Relaxed structures: Sc2GaAlN4

Biaxial strain was applied to Sc2GaAlN4 in the (0001) plane. Positive strain is tensile. Indices refer to the conventional cell of the ordered crystal (P3m1). The atoms and the rest of the lattice relaxed, so that the only stress is the imposed one.

Sc2GaAlN4 (P3m1), -0.8% biaxial strain in the (0001) plane, relaxed in PBEsol (VASP):
{"group": "P3m1", "cell": {"a": 3.29, "c": 21.213}, "sites": [["Al", "1b", "1/3", "2/3", 0.2539], ["Al", "1b", "1/3", "2/3", 0.7408], ["Ga", "1b", "1/3", "2/3", 0.5038], ["Ga", "1c", "2/3", "1/3", 0.6237], ["N", "1b", "1/3", "2/3", 0.1656], ["N", "1b", "1/3", "2/3", 0.4121], ["N", "1b", "1/3", "2/3", 0.651], ["N", "1b", "1/3", "2/3", 0.9005], ["N", "1c", "2/3", "1/3", 0.034], ["N", "1c", "2/3", "1/3", 0.2789], ["N", "1c", "2/3", "1/3", 0.5309], ["N", "1c", "2/3", "1/3", 0.7659], ["Sc", "1b", "1/3", "2/3", 0.9999], ["Sc", "1c", "2/3", "1/3", 0.1334], ["Sc", "1c", "2/3", "1/3", 0.3793], ["Sc", "1c", "2/3", "1/3", 0.8663]]}

Sc2GaAlN4 (P3m1), +0.8% biaxial strain in the (0001) plane, relaxed in PBEsol (VASP):
{"group": "P3m1", "cell": {"a": 3.343, "c": 20.849}, "sites": [["Al", "1b", "1/3", "2/3", 0.2539], ["Al", "1b", "1/3", "2/3", 0.742], ["Ga", "1b", "1/3", "2/3", 0.5036], ["Ga", "1c", "2/3", "1/3", 0.6244], ["N", "1b", "1/3", "2/3", 0.1641], ["N", "1b", "1/3", "2/3", 0.4101], ["N", "1b", "1/3", "2/3", 0.6506], ["N", "1b", "1/3", "2/3", 0.9005], ["N", "1c", "2/3", "1/3", 0.0335], ["N", "1c", "2/3", "1/3", 0.2776], ["N", "1c", "2/3", "1/3", 0.5296], ["N", "1c", "2/3", "1/3", 0.7661], ["Sc", "1b", "1/3", "2/3", 0.0015], ["Sc", "1c", "2/3", "1/3", 0.1346], ["Sc", "1c", "2/3", "1/3", 0.3797], ["Sc", "1c", "2/3", "1/3", 0.8683]]}

Sc2GaAlN4 (P3m1), +1.6% biaxial strain in the (0001) plane, relaxed in PBEsol (VASP):
{"group": "P3m1", "cell": {"a": 3.37, "c": 20.637}, "sites": [["Al", "1b", "1/3", "2/3", 0.2539], ["Al", "1b", "1/3", "2/3", 0.7427], ["Ga", "1b", "1/3", "2/3", 0.5035], ["Ga", "1c", "2/3", "1/3", 0.6248], ["N", "1b", "1/3", "2/3", 0.1632], ["N", "1b", "1/3", "2/3", 0.409], ["N", "1b", "1/3", "2/3", 0.6503], ["N", "1b", "1/3", "2/3", 0.9004], ["N", "1c", "2/3", "1/3", 0.0331], ["N", "1c", "2/3", "1/3", 0.2768], ["N", "1c", "2/3", "1/3", 0.5289], ["N", "1c", "2/3", "1/3", 0.7662], ["Sc", "1b", "1/3", "2/3", 0.0025], ["Sc", "1c", "2/3", "1/3", 0.1353], ["Sc", "1c", "2/3", "1/3", 0.38], ["Sc", "1c", "2/3", "1/3", 0.8694]]}

Sc2GaAlN4 (P3m1), +1.6% biaxial strain in the (0001) plane, other dimensions held, relaxed in PBEsol (VASP):
{"group": "P3m1", "cell": {"a": 3.37, "c": 21.038}, "sites": [["Al", "1b", "1/3", "2/3", 0.2536], ["Al", "1b", "1/3", "2/3", 0.7419], ["Ga", "1b", "1/3", "2/3", 0.5034], ["Ga", "1c", "2/3", "1/3", 0.6242], ["N", "1b", "1/3", "2/3", 0.1641], ["N", "1b", "1/3", "2/3", 0.4101], ["N", "1b", "1/3", "2/3", 0.6507], ["N", "1b", "1/3", "2/3", 0.9006], ["N", "1c", "2/3", "1/3", 0.0335], ["N", "1c", "2/3", "1/3", 0.2777], ["N", "1c", "2/3", "1/3", 0.5297], ["N", "1c", "2/3", "1/3", 0.7664], ["Sc", "1b", "1/3", "2/3", 0.0016], ["Sc", "1c", "2/3", "1/3", 0.1345], ["Sc", "1c", "2/3", "1/3", 0.3797], ["Sc", "1c", "2/3", "1/3", 0.8684]]}
